Relaxed structures: TaNb3O8

Biaxial strain was applied to TaNb3O8 in the (001) plane. Positive strain is tensile. Indices refer to the conventional cell of the ordered crystal (Cmmm). On the tetragonal axes of the simpler crystal in which Nb and Ta aren't told apart, (001) is of the type {001}. The atoms and the rest of the lattice relaxed, so that the only stress is the imposed one.

TaNb3O8 (Cmmm), -1% biaxial strain in the (001) plane, relaxed in PBEsol (Quantum ESPRESSO):
{"group": "Cmmm", "cell": {"a": 6.882, "b": 6.892, "c": 5.86}, "sites": [["Nb", "2d", 0, 0, 0.5], ["Nb", "4l", 0, 0.5, 0.2606], ["O", "4i", 0, 0.2912, 0], ["O", "4j", 0, 0.2854, 0.5], ["O", "8o", 0.2081, 0, 0.2434], ["Ta", "2a", 0, 0, 0]]}

TaNb3O8 (Cmmm), +1% biaxial strain in the (001) plane, relaxed in PBEsol (Quantum ESPRESSO):
{"group": "Cmmm", "cell": {"a": 7.021, "b": 7.031, "c": 5.728}, "sites": [["Nb", "2d", 0, 0, 0.5], ["Nb", "4l", 0, 0.5, 0.254], ["O", "4i", 0, 0.2873, 0], ["O", "4j", 0, 0.2864, 0.5], ["O", "8o", 0.2108, 0, 0.2461], ["Ta", "2a", 0, 0, 0]]}

TaNb3O8 (Cmmm), +2% biaxial strain in the (001) plane, relaxed in PBEsol (Quantum ESPRESSO):
{"group": "Cmmm", "cell": {"a": 7.09, "b": 7.101, "c": 5.681}, "sites": [["Nb", "2d", 0, 0, 0.5], ["Nb", "4l", 0, 0.5, 0.2522], ["O", "4i", 0, 0.2861, 0], ["O", "4j", 0, 0.2866, 0.5], ["O", "8o", 0.2113, 0, 0.2467], ["Ta", "2a", 0, 0, 0]]}

TaNb3O8 (Cmmm), +2% biaxial strain in the (001) plane, other dimensions held, relaxed in PBEsol (Quantum ESPRESSO):
{"group": "Cmmm", "cell": {"a": 7.09, "b": 7.101, "c": 5.782}, "sites": [["Nb", "2d", 0, 0, 0.5], ["Nb", "4l", 0, 0.5, 0.254], ["O", "4i", 0, 0.2878, 0], ["O", "4j", 0, 0.2873, 0.5], ["O", "8o", 0.2096, 0, 0.2459], ["Ta", "2a", 0, 0, 0]]}
